Relaxed structures: WMo

Films of WMo with (110) faces were cut to different thicknesses. Each has the bulk's composition, and bare surfaces. Indices refer to the conventional cell of the ordered crystal (Cmme). On the cubic axes of the simpler crystal in which Mo and W aren't told apart, (110) is of the type {211}. The in-plane lattice was held at the bulk's, and all atoms relaxed.

The (110) surface of WMo (Cmme), 5.1 Å film, relaxed in PBEsol (GPAW):
8
Lattice="2.7205 0 0 0 8.8949 0 0 0 16.8443" pbc="T T F"
W 2.573 3.325 6.688
Mo 2.588 7.793 6.683
Mo 0.845 1.11 7.79
W 0.868 5.562 7.753
W 1.843 3.333 9.092
Mo 1.866 7.785 9.055
Mo 0.123 1.102 10.162
W 0.138 5.57 10.156

The (110) surface of WMo (Cmme), 6.4 Å film, relaxed in PBEsol (GPAW):
10
Lattice="2.7205 0 0 0 8.8949 0 0 0 18.1258" pbc="T T F"
W 2.657 3.335 6.642
Mo 2.644 7.783 6.65
Mo 0.835 1.108 7.773
W 0.856 5.564 7.774
W 1.808 3.329 9.063
Mo 1.808 7.789 9.063
Mo 0.061 1.108 10.352
W 0.039 5.564 10.352
W 0.96 3.335 11.484
Mo 0.972 7.783 11.476

The (110) surface of WMo (Cmme), 7.7 Å film, relaxed in PBEsol (GPAW):
12
Lattice="2.7205 0 0 0 8.8949 0 0 0 19.4072" pbc="T T F"
W 2.654 3.332 6.667
Mo 2.653 7.786 6.672
Mo 0.878 1.112 7.746
W 0.896 5.562 7.74
W 1.82 3.326 9.073
Mo 1.837 7.793 9.054
W 2.701 5.569 10.334
Mo 2.685 1.102 10.353
W 0.905 3.333 11.667
Mo 0.923 7.783 11.661
Mo 1.868 1.109 12.735
W 1.868 5.563 12.74

The (110) surface of WMo (Cmme), 9.0 Å film, relaxed in PBEsol (GPAW):
14
Lattice="2.7205 0 0 0 8.8949 0 0 0 20.6887" pbc="T T F"
W 2.648 3.329 6.672
Mo 2.638 7.787 6.681
Mo 0.894 1.111 7.759
W 0.909 5.561 7.759
Mo 1.844 7.788 9.037
W 1.835 3.331 9.054
Mo 2.713 1.103 10.344
W 2.713 5.57 10.344
W 0.871 3.331 11.635
Mo 0.862 7.788 11.651
Mo 1.812 1.111 12.929
W 1.798 5.561 12.93
W 0.059 3.329 14.017
Mo 0.068 7.787 14.007
